Crystal record: TaAlCo3Cu (R3m)

This crystal was derived from TaRuCo4 (F-43m) by replacing Ru by Al, then replacing 25% of the Co by Cu in an ordered pattern.

r2SCAN: meta-GGA DFT (VASP), gave the structure
PBEsol: plane-wave DFT (GPAW), relaxed for itself
PET-OMat-S: machine-learned potential, relaxed for itself

Computing times, on virtual CPUs of a shared AMD EPYC server
Method | k-points | One run
r2SCAN (VASP) | 9×9×9 | not given
r2SCAN (GPAW) | 9×9×9 | 7 min on 8 CPUs
PBEsol (GPAW) | 9×9×9 | 2.7 min on 8 CPUs
PET-OMat-S | n/a | under 1 s on 1 CPU
One run is the wall time to compute the 6-atom cell from scratch, at fixed geometry with those k-points, plus any analysis of its bands, orbitals and charges, which differs between methods.

r2SCAN tends to overstate a metal's moments. The density of states is a broadened average over interpolated bands, and can be 20% or more from the value at the Fermi level itself. The spins were started parallel, and another order may lie lower.

Trigonal, R3m (No. 160, hexagonal axes), with a = 4.713 Å, c = 11.746 Å
Cu 3a (0, 0, 0.6231)
Co 9b (0.0005, 0.5003, 0.1236)
Al 3a (0, 0, 0.2495)
Ta 3a (0, 0, 0.0066)

Method | Formation energy (eV/atom) | Spin moment per atom (μB) | Volume per atom (Å³) | Density of states within 0.4 eV of E_F (states/eV per atom)
r2SCAN | −0.140 | 0.68 | 12.55 | 0.60
PBEsol | −0.171 | 0.24 | 12.15 | 1.07
PET-OMat-S | −0.170 | n/a | 12.45 | n/a

It has no band gap in r2SCAN, and the states at the Fermi level are mainly Co d.

At 0 K, PET-OMat-S finds it unstable, with imaginary vibration at the zone centre (down to 54i cm⁻¹).